Relaxed structures: TiIrCuAl

One point defect at a time was put into TiIrCuAl: Ti-on-Al antisite; Cu-on-Al antisite; Cu vacancy. The perfect cell has 32 atoms. Its lattice was held, and the atoms relaxed.

TiIrCuAl (F-43m), relaxed in r2SCAN:
{"group": "F-43m", "cell": {"a": 6.061}, "sites": [["Al", "4b", 0, 0, 0.5], ["Cu", "4c", 0.25, 0.25, 0.25], ["Ir", "4d", 0.25, 0.25, 0.75], ["Ti", "4a", 0, 0, 0]]}

TiIrCuAl (F-43m), relaxed in r2SCAN+SOC:
{"group": "F-43m", "cell": {"a": 6.06}, "sites": [["Al", "4b", 0, 0, 0.5], ["Cu", "4c", 0.25, 0.25, 0.25], ["Ir", "4d", 0.25, 0.25, 0.75], ["Ti", "4a", 0, 0, 0]]}

A neutral Ti-on-Al antisite in TiIrCuAl (F-43m), 32-atom cell, relaxed in r2SCAN:
{"group": "F-43m", "cell": {"a": 12.122}, "sites": [["Al", "4c", 0.25, 0.25, 0.25], ["Al", "24f", 0, 0, 0.2499], ["Cu", "16e", 0.1222, 0.1222, 0.8778], ["Cu", "16e", 0.1236, 0.1236, 0.3764], ["Ir", "16e", 0.125, 0.125, 0.125], ["Ir", "16e", 0.1283, 0.1283, 0.6283], ["Ti", "4a", 0, 0, 0], ["Ti", "4b", 0, 0, 0.5], ["Ti", "4d", 0.25, 0.25, 0.75], ["Ti", "24g", 0.0026, 0.25, 0.25]]}

A neutral Ti-on-Al antisite in TiIrCuAl (F-43m), 32-atom cell, relaxed in PBEsol:
{"group": "F-43m", "cell": {"a": 12.075}, "sites": [["Al", "4c", 0.25, 0.25, 0.25], ["Al", "24f", 0, 0, 0.2501], ["Cu", "16e", 0.1223, 0.1223, 0.8777], ["Cu", "16e", 0.124, 0.124, 0.376], ["Ir", "16e", 0.125, 0.125, 0.125], ["Ir", "16e", 0.1284, 0.1284, 0.6284], ["Ti", "4a", 0, 0, 0], ["Ti", "4b", 0, 0, 0.5], ["Ti", "4d", 0.25, 0.25, 0.75], ["Ti", "24g", 0.0023, 0.25, 0.25]]}

A neutral Ti-on-Al antisite in TiIrCuAl (F-43m), 32-atom cell, relaxed in r2SCAN+SOC:
{"group": "F-43m", "cell": {"a": 12.12}, "sites": [["Al", "4c", 0.25, 0.25, 0.25], ["Al", "24f", 0, 0, 0.2499], ["Cu", "16e", 0.1222, 0.1222, 0.8778], ["Cu", "16e", 0.1237, 0.1237, 0.3763], ["Ir", "16e", 0.1251, 0.1251, 0.1251], ["Ir", "16e", 0.1282, 0.1282, 0.6282], ["Ti", "4a", 0, 0, 0], ["Ti", "4b", 0, 0, 0.5], ["Ti", "4d", 0.25, 0.25, 0.75], ["Ti", "24g", 0.0025, 0.25, 0.25]]}

A neutral Cu-on-Al antisite in TiIrCuAl (F-43m), 32-atom cell, relaxed in r2SCAN:
{"group": "F-43m", "cell": {"a": 12.122}, "sites": [["Al", "4c", 0.25, 0.25, 0.25], ["Al", "24f", 0, 0, 0.2495], ["Cu", "4d", 0.25, 0.25, 0.75], ["Cu", "16e", 0.126, 0.126, 0.874], ["Cu", "16e", 0.1269, 0.1269, 0.3731], ["Ir", "16e", 0.1226, 0.1226, 0.6226], ["Ir", "16e", 0.1251, 0.1251, 0.1251], ["Ti", "4a", 0, 0, 0], ["Ti", "4b", 0, 0, 0.5], ["Ti", "24g", 0.0024, 0.25, 0.75]]}

A neutral Cu-on-Al antisite in TiIrCuAl (F-43m), 32-atom cell, relaxed in PBEsol:
{"group": "F-43m", "cell": {"a": 12.075}, "sites": [["Al", "4c", 0.25, 0.25, 0.25], ["Al", "24f", 0, 0, 0.2496], ["Cu", "4d", 0.25, 0.25, 0.75], ["Cu", "16e", 0.1261, 0.1261, 0.8739], ["Cu", "16e", 0.127, 0.127, 0.373], ["Ir", "16e", 0.1227, 0.1227, 0.6227], ["Ir", "16e", 0.1251, 0.1251, 0.1251], ["Ti", "4a", 0, 0, 0], ["Ti", "4b", 0, 0, 0.5], ["Ti", "24g", 0.0027, 0.25, 0.75]]}

A neutral Cu-on-Al antisite in TiIrCuAl (F-43m), 32-atom cell, relaxed in r2SCAN+SOC:
{"group": "F-43m", "cell": {"a": 12.12}, "sites": [["Al", "4c", 0.25, 0.25, 0.25], ["Al", "24f", 0, 0, 0.2496], ["Cu", "4d", 0.25, 0.25, 0.75], ["Cu", "16e", 0.126, 0.126, 0.874], ["Cu", "16e", 0.1269, 0.1269, 0.3731], ["Ir", "16e", 0.1227, 0.1227, 0.6227], ["Ir", "16e", 0.1251, 0.1251, 0.1251], ["Ti", "4a", 0, 0, 0], ["Ti", "4b", 0, 0, 0.5], ["Ti", "24g", 0.0024, 0.25, 0.75]]}

A neutral Cu vacancy in TiIrCuAl (F-43m), 32-atom cell, relaxed in r2SCAN:
{"group": "F-43m", "cell": {"a": 12.122}, "sites": [["Al", "16e", 0.1241, 0.1241, 0.8759], ["Al", "16e", 0.1267, 0.1267, 0.3733], ["Cu", "4b", 0, 0, 0.5], ["Cu", "24g", 0.0024, 0.25, 0.25], ["Ir", "4c", 0.25, 0.25, 0.25], ["Ir", "4d", 0.25, 0.25, 0.75], ["Ir", "24f", 0, 0, 0.2524], ["Ti", "16e", 0.1195, 0.1195, 0.1195], ["Ti", "16e", 0.1259, 0.1259, 0.6259]]}

A neutral Cu vacancy in TiIrCuAl (F-43m), 32-atom cell, relaxed in PBEsol:
{"group": "F-43m", "cell": {"a": 12.075}, "sites": [["Al", "16e", 0.1236, 0.1236, 0.8764], ["Al", "16e", 0.1267, 0.1267, 0.3733], ["Cu", "4b", 0, 0, 0.5], ["Cu", "24g", 0.0023, 0.25, 0.25], ["Ir", "4c", 0.25, 0.25, 0.25], ["Ir", "4d", 0.25, 0.25, 0.75], ["Ir", "24f", 0, 0, 0.2526], ["Ti", "16e", 0.1195, 0.1195, 0.1195], ["Ti", "16e", 0.1259, 0.1259, 0.6259]]}

A neutral Cu vacancy in TiIrCuAl (F-43m), 32-atom cell, relaxed in r2SCAN+SOC:
{"group": "F-43m", "cell": {"a": 12.12}, "sites": [["Al", "16e", 0.124, 0.124, 0.876], ["Al", "16e", 0.1266, 0.1266, 0.3734], ["Cu", "4b", 0, 0, 0.5], ["Cu", "24g", 0.0025, 0.25, 0.25], ["Ir", "4c", 0.25, 0.25, 0.25], ["Ir", "4d", 0.25, 0.25, 0.75], ["Ir", "24f", 0, 0, 0.2524], ["Ti", "16e", 0.1195, 0.1195, 0.1195], ["Ti", "16e", 0.1259, 0.1259, 0.6259]]}
